Zn5SeTe4 (Cm)

The starting structure is that of ZnTe (F-43m), with 1/5 of the Te replaced by Se in one ordered arrangement.

How was it computed?
We optimised the atoms and lattice with plane-wave r2SCAN in VASP, keeping the symmetry. We then ran the hybrid HSE06 (VASP) on the result. For comparison we relaxed it with PBEsol (GPAW).

Computing times, on virtual CPUs of a shared AMD EPYC server
Method | k-points | One run
r2SCAN (VASP) | 6×6×6 | not given
r2SCAN (GPAW) | 6×6×6 | 13 min on 8 CPUs
PBEsol (GPAW) | 6×6×6 | 5.5 min on 6 CPUs
HSE06 (VASP) | 3×3×3 | not given
One run is the wall time to compute the 10-atom cell from scratch, at fixed geometry with those k-points, plus any analysis of its bands, orbitals and charges, which differs between methods.

Spin-orbit coupling is left out of the properties listed below, though the crystal holds Te.

Where are the atoms?
data_Zn5SeTe4
_symmetry_space_group_name_H-M 'Cm'
_symmetry_Int_Tables_number 8
_cell_length_a 14.119
_cell_length_b 4.267
_cell_length_c 10.431
_cell_angle_alpha 90
_cell_angle_beta 119.62
_cell_angle_gamma 90
loop_
_atom_site_label
_atom_site_fract_x
_atom_site_fract_y
_atom_site_fract_z
Zn1 0.1972 0 0.2848
Zn2 0.0025 0 0.5032
Zn3 0.8031 0 0.6982
Zn4 0.609 0 0.9153
Zn5 0.3884 0 0.0983
Se1 0.1983 0 0.0486
Te1 0.7977 0 0.4418
Te2 0.6038 0 0.6584
Te3 0.4034 0 0.8545
Te4 0.9966 0 0.2469

What is known of its stability?
At 0 K, the machine-learned potential PET-MAD-S 1.6 finds no imaginary vibration in a supercell of 80 atoms.

What does the calculation predict?
Property | r2SCAN | HSE06 | PBEsol
Band gap (eV) | 1.64 | 2.12 | 1.12
Formation energy (eV/atom) | −0.612 | n/a | −0.446
Volume per atom (Å³) | 27.31 | n/a | 26.59
Harmonic-mean electron mass (m_e) | 0.116 | n/a | 0.086
Harmonic-mean hole mass (m_e) | 0.25 | n/a | 0.20

In r2SCAN the gap is direct; the valence edge is mainly Te p; the conduction edge is mainly Zn s and Te s.

What has been measured?
A sample of this composition has been made, with a cell that fits F-43m (Suthagar et al., 2012).